La2Ir2Ni (Immm)

This crystal was derived from La2Ir2Cu (Immm) by replacing Cu by Ni.

The geometry is from r2SCAN (our DFT code, 500 eV cutoff) under symmetry constraints. Values from PBEsol (our DFT code) follow a separate relaxation.

Computing times, on virtual CPUs of a shared AMD EPYC server
Method | k-points | One run
r2SCAN (our DFT code) | 11×11×11 | 1.7 min on 1 CPU
PBEsol (our DFT code) | 11×11×11 | 65 s on 1 CPU
SCAN (VASP) | 11×11×11 | not given
TM (VASP) | 11×11×11 | not given
HSE06 (our DFT code) | 9×9×9 | 80 s on 8 CPUs
HSE03 (our DFT code) | 9×9×9 | 66 s on 8 CPUs
One run is the wall time to compute the 5-atom cell from scratch, at fixed geometry with those k-points, plus any analysis of its bands, orbitals and charges, which differs between methods.

The properties listed below are for a state with no moment on Ni. The plasma energy is the unscreened one, from the bands' slopes on the Fermi surface, which was sampled on a fine grid of its own, and not on the k-mesh. It is not the plasmon's energy, which is shifted by transitions between bands. Among metals that have been measured, Drude fits to optical data mostly come within 10% of such values for simple and noble metals. They are up to about 40% lower for transition metals and their compounds, and lower still for strongly correlated ones. The mean over directions is a root mean square. Spin-orbit coupling can matter with Ir: in tests on metals with 5d elements, it lowered the plasma energy by 5% typically and 17% at most. The resistivity is only the part that phonons cause in a perfect, ordered crystal, by the Boltzmann equation with harmonic phonons and no thermal expansion. In tests, half of 74 compounds measured 1.1 to 2 times r2SCAN's value, or 1.2 to 2.1 times PBEsol's, in part from their defects. A quarter measured more, carbides often several times as much, and a few about a third less than was computed. Spin-orbit coupling is left out, and can matter with Ir: in tests with Ta, W, Re, Ir and Pt, leaving it out put the resistivity 4 to 36% low. The mean over directions is the inverse of the mean conductivity, and is near a polycrystal's value.

data_La2Ir2Ni
_symmetry_space_group_name_H-M 'Immm'
_symmetry_Int_Tables_number 71
_cell_length_a 4.278
_cell_length_b 5.674
_cell_length_c 8.652
_cell_angle_alpha 90
_cell_angle_beta 90
_cell_angle_gamma 90
loop_
_atom_site_label
_atom_site_fract_x
_atom_site_fract_y
_atom_site_fract_z
Ni1 0.5 0 0
La1 0 0 0.3048
Ir1 0 0.2418 0

At 0 K, r2SCAN finds no imaginary vibration in a supercell of 320 atoms.

Property | Method and value
Formation energy (eV/atom) | r2SCAN gives −0.621, PBEsol gives −0.528
Volume per atom (Å³) | r2SCAN gives 21.00, PBEsol gives 20.35
Resistivity from phonons at 300 K (mean over directions), in μΩ cm | r2SCAN gives 38.9, PBEsol gives 37.6
Drude plasma energy (mean over directions), in eV | r2SCAN gives 3.13, PBEsol gives 3.09

It has no band gap in r2SCAN. It has none in HSE06 or HSE03 either.